Relaxed structures: K5AuCl4

In K5AuCl4, every Cl atom was replaced by Br or I. Each began in the structure of K5AuCl4, and the atoms and the lattice relaxed within its symmetry.

K5AuBr4 (C2/m), relaxed in PBEsol:
{"group": "C2/m", "cell": {"a": 15.43, "b": 4.631, "c": 11.395, "beta": 119.61}, "sites": [["Au", "2c", 0, 0, 0.5], ["Br", "4i", 0.0991, 0.5, 0.8995], ["Br", "4i", 0.201, 0, 0.299], ["K", "2a", 0, 0, 0], ["K", "4i", 0.1023, 0.5, 0.3981], ["K", "4i", 0.2008, 0, 0.8027]]}

K5AuI4 (C2/m), relaxed in PBEsol:
{"group": "C2/m", "cell": {"a": 16.263, "b": 4.907, "c": 12.007, "beta": 119.45}, "sites": [["Au", "2c", 0, 0, 0.5], ["I", "4i", 0.1017, 0.5, 0.8997], ["I", "4i", 0.1984, 0, 0.3035], ["K", "2a", 0, 0, 0], ["K", "4i", 0.0951, 0.5, 0.404], ["K", "4i", 0.1977, 0, 0.7928]]}

K5AuBr4 (C2/m), held on the lattice of K5AuCl4, relaxed in r2SCAN:
{"group": "C2/m", "cell": {"a": 14.983, "b": 4.481, "c": 11.073, "beta": 119.68}, "sites": [["Au", "2c", 0, 0, 0.5], ["Br", "4i", 0.0992, 0.5, 0.8994], ["Br", "4i", 0.2008, 0, 0.2992], ["K", "2a", 0, 0, 0], ["K", "4i", 0.1016, 0.5, 0.3989], ["K", "4i", 0.2004, 0, 0.8018]]}

K5AuBr4 (C2/m), held on the lattice of K5AuCl4, relaxed in PBEsol:
{"group": "C2/m", "cell": {"a": 14.876, "b": 4.441, "c": 10.996, "beta": 119.73}, "sites": [["Au", "2c", 0, 0, 0.5], ["Br", "4i", 0.0991, 0.5, 0.8992], ["Br", "4i", 0.201, 0, 0.2991], ["K", "2a", 0, 0, 0], ["K", "4i", 0.102, 0.5, 0.3987], ["K", "4i", 0.2005, 0, 0.8022]]}
